Ti6CuGa2 (P-62m)

Ti6CuGa2 was modelled from Sc6NiGa2 (P-62m) by replacing Ni by Cu, then replacing Sc by Ti.

How was it computed?
The geometry is from r2SCAN (VASP, 500 eV cutoff) under symmetry constraints. Values from PBEsol (GPAW) and the machine-learned potential MACE-MPA-0 follow a separate relaxation.

Computing times, on virtual CPUs of a shared AMD EPYC server
Method | k-points | One run
r2SCAN (VASP) | 5×5×10 | not given
r2SCAN (GPAW) | 5×5×10 | 3.9 min on 8 CPUs
PBEsol (GPAW) | 5×5×10 | 2.9 min on 4 CPUs
MS1 (VASP) | 5×5×10 | not given
MACE-MPA-0 | n/a | under 1 s on 1 CPU
One run is the wall time to compute the 9-atom cell from scratch, at fixed geometry with those k-points, plus any analysis of its bands, orbitals and charges, which differs between methods.

The density of states is a broadened average over interpolated bands, and can be 20% or more from the value at the Fermi level itself.

What does the calculation predict?
Method | Formation energy (eV/atom) | Volume per atom (Å³) | Bulk modulus (GPa) | Density of states at E_F (states/eV per atom)
r2SCAN | −0.297 | 16.11 | n/a | 0.96
PBEsol | −0.277 | 15.74 | n/a | 1.10
MACE-MPA-0 | −0.241 | 16.16 | 111 | n/a

It has no band gap in r2SCAN, and the states at the Fermi level are mainly Ti d.

What is known of its stability?
At 0 K, MACE-MPA-0 finds it unstable, with imaginary vibration in a supercell of 36 atoms (down to 47i cm⁻¹).

Where are the atoms?
The crystal is hexagonal (P-62m). Its primitive cell in extended XYZ format, in Å:
9
Lattice="7.3001 0 0 -3.6501 6.3221 0 0 0 3.1423" pbc="T T T"
Ti 2.891 0 0
Ti 2.205 3.819 0
Ti -1.445 2.503 0
Ti 5.358 0 1.571
Ti 0.971 1.682 1.571
Ti -2.679 4.641 1.571
Cu 0 0 0
Ga 0 4.215 1.571
Ga 3.65 2.107 1.571